Relaxed structures: Mg4ZnO5

In Mg4ZnO5, every Zn atom was replaced by Cu, Cd, Sn or Hg. Each began in the structure of Mg4ZnO5, and the atoms and the lattice relaxed within its symmetry.

Mg4SnO5 (R-3m), held on the lattice of Mg4ZnO5, relaxed in PBE:
{"group": "R-3m", "cell": {"a": 3.021, "c": 36.934}, "sites": [["Mg", "6c", 0, 0, 0.0919], ["Mg", "6c", 0, 0, 0.3027], ["O", "3a", 0, 0, 0], ["O", "6c", 0, 0, 0.2125], ["O", "6c", 0, 0, 0.3945], ["Sn", "3b", 0, 0, 0.5]]}
